Relaxed structures: CsH

In CsH, every Cs atom was replaced by Li, K or Rb. Each began in the structure of CsH, and the atoms and the lattice relaxed within its symmetry.

KH (Fm-3m), relaxed in PBE (SIESTA):
{"group": "Fm-3m", "cell": {"a": 5.705}, "sites": [["H", "4b", 0, 0, 0.5], ["K", "4a", 0, 0, 0]]}

RbH (Fm-3m), held on the lattice of CsH, relaxed in r2SCAN (VASP):
{"group": "Fm-3m", "cell": {"a": 6.388}, "sites": [["H", "4b", 0, 0, 0.5], ["Rb", "4a", 0, 0, 0]]}
